Relaxed structures: Ge2Se3S

In a sheet of Ge2Se3S, a fraction x of the Ge atoms was replaced by Hf. Every composition used one cell of 12 atoms with 4 of these sites, and the atoms and the in-plane lattice relaxed.

A sheet of HfGe3Se6S2, relaxed in PBE (VASP):
12
Lattice="3.6191 6.2684 0 -7.2381 0 0 0 0 16.1132" pbc="T T F"
Se -5.403 1.06 6.463
Se -1.835 1.06 6.463
Se -3.619 4.149 6.463
S 0 4.179 6.726
Ge -3.619 0 8.057
Hf 0 0 8.057
Ge -1.81 3.134 8.057
Ge 1.81 3.134 8.057
S -3.619 2.089 9.387
Se 0 2.119 9.651
Se -1.784 5.209 9.651
Se 1.784 5.209 9.651

A sheet of HfGeSe3S, unstable to distortion according to a learned potential, relaxed in PBE (VASP):
12
Lattice="3.5701 6.5274 0 -7.1401 0 0 0 0 16.1673" pbc="T T F"
Se -5.365 1.102 6.456
Se -1.775 1.102 6.456
Se -3.57 4.315 6.541
S 0 4.327 6.744
Hf -3.57 0 8.084
Hf 0 0 8.084
Ge -1.785 3.264 8.084
Ge 1.785 3.264 8.084
S -3.57 2.201 9.423
Se 0 2.213 9.626
Se -1.795 5.425 9.711
Se 1.795 5.425 9.711

A sheet of Hf3GeSe6S2, relaxed in PBE (VASP):
12
Lattice="3.7191 6.4417 0 -7.4382 0 0 0 0 16.2214" pbc="T T F"
Se -5.608 1.056 6.534
Se -1.83 1.056 6.534
Se -3.719 4.329 6.534
S 0 4.294 6.721
Hf -3.719 0 8.111
Ge 0 0 8.111
Hf -1.86 3.221 8.111
Hf 1.86 3.221 8.111
S -3.719 2.147 9.5
Se 0 2.113 9.688
Se -1.889 5.385 9.688
Se 1.889 5.385 9.688

A sheet of Hf2Se3S, relaxed in PBE (VASP):
12
Lattice="3.7344 6.4681 0 -7.4687 0 0 0 0 16.2755" pbc="T T F"
Se -5.606 1.075 6.542
Se -1.862 1.075 6.542
Se -3.734 4.318 6.542
S 0 4.312 6.76
Hf -3.734 0 8.138
Hf 0 0 8.138
Hf -1.867 3.234 8.138
Hf 1.867 3.234 8.138
S -3.734 2.156 9.515
Se 0 2.15 9.734
Se -1.872 5.393 9.734
Se 1.872 5.393 9.734
